Relaxed structures: TiSnSe4

In TiSnSe4, one Se atom in 16 (site 3 of 4) was replaced by Cl, As or Sb. All runs used one cell of 24 atoms, in which the atoms and the lattice relaxed.

TiSnSe4 (P3m1), relaxed in r2SCAN+D3(BJ) (VASP):
{"group": "P3m1", "cell": {"a": 3.705, "c": 12.318}, "sites": [["Se", "1a", 0, 0, 0.7556], ["Se", "1b", "1/3", "2/3", 0.2459], ["Se", "1c", "2/3", "1/3", 0.5077], ["Se", "1c", "2/3", "1/3", 0.9912], ["Sn", "1a", 0, 0, 0.3766], ["Ti", "1b", "1/3", "2/3", 0.873]]}

TiSnSe4 (P3m1), relaxed in optB88-vdW (SIESTA):
{"group": "P3m1", "cell": {"a": 3.778, "c": 12.381}, "sites": [["Se", "1a", 0, 0, 0.008], ["Se", "1a", 0, 0, 0.4893], ["Se", "1b", "1/3", "2/3", 0.2444], ["Se", "1c", "2/3", "1/3", 0.7579], ["Sn", "1b", "1/3", "2/3", 0.6238], ["Ti", "1c", "2/3", "1/3", 0.1266]]}

Cl substituting for Se (site 3 of 4) in TiSnSe4 (P3m1), 1 in 16, spin-polarized, relaxed in r2SCAN+D3(BJ) (VASP):
{"group": "P3m1", "cell": {"a": 7.397, "c": 12.307}, "sites": [["Cl", "1a", 0, 0, 0.013], ["Se", "1a", 0, 0, 0.492], ["Se", "1b", "1/3", "2/3", 0.7545], ["Se", "1c", "2/3", "1/3", 0.2467], ["Se", "3d", 0.1649, 0.3299, 0.2427], ["Se", "3d", 0.3329, 0.1664, 0.7547], ["Se", "3d", 0.5002, 0.0005, 0.4924], ["Se", "3d", 0.5004, 0.0009, 0.0071], ["Sn", "1c", "2/3", "1/3", 0.624], ["Sn", "3d", 0.1665, 0.333, 0.6234], ["Ti", "1b", "1/3", "2/3", 0.1308], ["Ti", "3d", 0.3457, 0.1729, 0.126]]}

Cl substituting for Se (site 3 of 4) in TiSnSe4 (P3m1), 1 in 16, spin-polarized, relaxed in PBE+D3(BJ) (VASP) (doubtful):
{"group": "P3m1", "cell": {"a": 7.375, "c": 12.014}, "sites": [["Cl", "1a", 0, 0, 0.0111], ["Se", "1a", 0, 0, 0.4852], ["Se", "1b", "1/3", "2/3", 0.7591], ["Se", "1c", "2/3", "1/3", 0.2519], ["Se", "3d", 0.0004, 0.5002, 0.0037], ["Se", "3d", 0.1647, 0.3295, 0.2475], ["Se", "3d", 0.3325, 0.1662, 0.7593], ["Se", "3d", 0.5002, 0.0005, 0.4859], ["Sn", "1c", "2/3", "1/3", 0.6233], ["Sn", "3d", 0.1665, 0.333, 0.6225], ["Ti", "1b", "1/3", "2/3", 0.1345], ["Ti", "3d", 0.3473, 0.1737, 0.1261]]}

Cl substituting for Se (site 3 of 4) in TiSnSe4 (P3m1), 1 in 16, spin-polarized, relaxed in optB88-vdW (SIESTA):
{"group": "P3m1", "cell": {"a": 7.548, "c": 12.364}, "sites": [["Cl", "1a", 0, 0, 0.0128], ["Se", "1a", 0, 0, 0.4888], ["Se", "1b", "1/3", "2/3", 0.7583], ["Se", "1c", "2/3", "1/3", 0.2466], ["Se", "3d", 0.0003, 0.5001, 0.0065], ["Se", "3d", 0.1646, 0.3293, 0.2423], ["Se", "3d", 0.333, 0.1665, 0.7583], ["Se", "3d", 0.5003, 0.0006, 0.4894], ["Sn", "1c", "2/3", "1/3", 0.6244], ["Sn", "3d", 0.1665, 0.333, 0.6238], ["Ti", "1b", "1/3", "2/3", 0.1359], ["Ti", "3d", 0.3486, 0.1743, 0.1241]]}

As substituting for Se (site 3 of 4) in TiSnSe4 (P3m1), 1 in 16, relaxed in r2SCAN+D3(BJ) (VASP):
{"group": "P3m1", "cell": {"a": 7.408, "c": 12.168}, "sites": [["As", "1a", 0, 0, 0.0083], ["Se", "1a", 0, 0, 0.4915], ["Se", "1b", "1/3", "2/3", 0.7564], ["Se", "1c", "2/3", "1/3", 0.245], ["Se", "3d", 0.0014, 0.5007, 0.0064], ["Se", "3d", 0.1674, 0.3347, 0.2447], ["Se", "3d", 0.3325, 0.1662, 0.757], ["Se", "3d", 0.5001, 0.0002, 0.4915], ["Sn", "1c", "2/3", "1/3", 0.6246], ["Sn", "3d", 0.1666, 0.3333, 0.6242], ["Ti", "1b", "1/3", "2/3", 0.1249], ["Ti", "3d", 0.3304, 0.1652, 0.1259]]}

As substituting for Se (site 3 of 4) in TiSnSe4 (P3m1), 1 in 16, relaxed in PBE+D3(BJ) (VASP):
{"group": "P3m1", "cell": {"a": 7.379, "c": 11.776}, "sites": [["As", "1a", 0, 0, 0.0013], ["Se", "1a", 0, 0, 0.4843], ["Se", "1b", "1/3", "2/3", 0.763], ["Se", "1c", "2/3", "1/3", 0.2496], ["Se", "3d", 0.0013, 0.5007, 0.0015], ["Se", "3d", 0.1671, 0.3343, 0.2497], ["Se", "3d", 0.331, 0.1655, 0.7645], ["Se", "3d", 0.5004, 0.0009, 0.4845], ["Sn", "1c", "2/3", "1/3", 0.6258], ["Sn", "3d", 0.1666, 0.3332, 0.624], ["Ti", "1b", "1/3", "2/3", 0.1257], ["Ti", "3d", 0.3306, 0.1653, 0.1258]]}

As substituting for Se (site 3 of 4) in TiSnSe4 (P3m1), 1 in 16, relaxed in optB88-vdW (SIESTA):
{"group": "P3m1", "cell": {"a": 7.554, "c": 12.251}, "sites": [["As", "1a", 0, 0, 0.0073], ["Se", "1a", 0, 0, 0.4886], ["Se", "1b", "1/3", "2/3", 0.7598], ["Se", "1c", "2/3", "1/3", 0.245], ["Se", "3d", 0, 0.5, 0.4884], ["Se", "3d", 0.0013, 0.5007, 0.0061], ["Se", "3d", 0.1674, 0.3347, 0.2451], ["Se", "3d", 0.3325, 0.1662, 0.7604], ["Sn", "1c", "2/3", "1/3", 0.6246], ["Sn", "3d", 0.1667, 0.3333, 0.6244], ["Ti", "1b", "1/3", "2/3", 0.1247], ["Ti", "3d", 0.3295, 0.1647, 0.1256]]}

Sb substituting for Se (site 3 of 4) in TiSnSe4 (P3m1), 1 in 16, relaxed in r2SCAN+D3(BJ) (VASP):
{"group": "P3m1", "cell": {"a": 7.435, "c": 12.208}, "sites": [["Sb", "1a", 0, 0, 0.9854], ["Se", "1a", 0, 0, 0.4929], ["Se", "1b", "1/3", "2/3", 0.7558], ["Se", "1c", "2/3", "1/3", 0.2493], ["Se", "3d", 0.0015, 0.5007, 0.0088], ["Se", "3d", 0.0027, 0.5014, 0.4916], ["Se", "3d", 0.1659, 0.3317, 0.244], ["Se", "3d", 0.3348, 0.1674, 0.756], ["Sn", "1c", "2/3", "1/3", 0.6214], ["Sn", "3d", 0.1666, 0.3333, 0.6246], ["Ti", "1b", "1/3", "2/3", 0.1253], ["Ti", "3d", 0.3406, 0.1703, 0.1317]]}

Sb substituting for Se (site 3 of 4) in TiSnSe4 (P3m1), 1 in 16, relaxed in PBE+D3(BJ) (VASP):
{"group": "P3m1", "cell": {"a": 7.407, "c": 11.81}, "sites": [["Sb", "1a", 0, 0, 0.9774], ["Se", "1a", 0, 0, 0.4868], ["Se", "1b", "1/3", "2/3", 0.763], ["Se", "1c", "2/3", "1/3", 0.2538], ["Se", "3d", 0.0012, 0.5006, 0.0034], ["Se", "3d", 0.0034, 0.5017, 0.4848], ["Se", "3d", 0.1653, 0.3306, 0.2481], ["Se", "3d", 0.335, 0.1675, 0.7646], ["Sn", "1c", "2/3", "1/3", 0.6207], ["Sn", "3d", 0.1664, 0.3329, 0.6255], ["Ti", "1b", "1/3", "2/3", 0.124], ["Ti", "3d", 0.3429, 0.1715, 0.1316]]}

Sb substituting for Se (site 3 of 4) in TiSnSe4 (P3m1), 1 in 16, relaxed in optB88-vdW (SIESTA):
{"group": "P3m1", "cell": {"a": 7.59, "c": 12.253}, "sites": [["Sb", "1a", 0, 0, 0.9837], ["Se", "1a", 0, 0, 0.4899], ["Se", "1b", "1/3", "2/3", 0.76], ["Se", "1c", "2/3", "1/3", 0.2494], ["Se", "3d", 0.0007, 0.5004, 0.0079], ["Se", "3d", 0.0032, 0.5016, 0.4883], ["Se", "3d", 0.1656, 0.3313, 0.2437], ["Se", "3d", 0.335, 0.1675, 0.7604], ["Sn", "1c", "2/3", "1/3", 0.6209], ["Sn", "3d", 0.1666, 0.3331, 0.6253], ["Ti", "1b", "1/3", "2/3", 0.1222], ["Ti", "3d", 0.3409, 0.1705, 0.1323]]}
